Crystal record: Sn3PbSe2Te2 (I4/mmm)

Sn3PbSe2Te2 was built from Pb2SeTe (P4/mmm; itself made from PbSe by substitution) by replacing 75% of the Pb by Sn in an ordered pattern.

We optimised the atoms and lattice with plane-wave LDA in GPAW, keeping the symmetry. For comparison we relaxed it with the machine-learned potential SevenNet-l3i5.

Computing times, on virtual CPUs of a shared server
Method | k-points | One run
LDA (GPAW) | 4×4×4 | 1.7 min on 2 CPUs
MS2 (VASP) | 4×4×4 | not given
SevenNet-l3i5 | n/a | under 1 s on 1 CPU
One run is the wall time to compute the 8-atom cell from scratch, at fixed geometry with those k-points, plus any analysis of its bands, orbitals and charges, which differs between methods.

A machine-learned potential finds that this structure, once disturbed, distorts and gains at least 15 meV per atom.

The crystal is tetragonal (I4/mmm). Its primitive cell in JSON:
{"lattice_angstrom": [[4.3115, -4.3115, 0.0], [4.3115, 4.3115, 0.0], [-4.3115, 0.0, 6.1003]], "species": ["Se", "Se", "Te", "Te", "Sn", "Sn", "Sn", "Pb"], "fractional": [[0.25, 0.25, 0.5], [0.75, 0.75, 0.5], [0.003, 0.503, 0.0061], [0.497, 0.997, 0.9939], [0.0, 0.0, 0.0], [0.5, 0.5, 0.0], [0.25, 0.75, 0.5], [0.75, 0.25, 0.5]]}

Method | Formation energy (eV/atom) | Volume per atom (Å³) | Bulk modulus (GPa)
LDA | −0.343 | 28.35 | 52
SevenNet-l3i5 | −0.370 | 30.88 | 40

It has no band gap in LDA.

The polar vibrations of monochalcogenides of Ge, Sn or Pb are sensitive to the pseudopotential, the basis and, with a narrow gap or none, the k-mesh. Under one functional, two programs can differ on them by tens of cm⁻¹, and even on whether the cell is stable, so a difference between methods needn't come from the functional. At 0 K, LDA finds it unstable, with imaginary vibration at the zone centre (down to 57i cm⁻¹).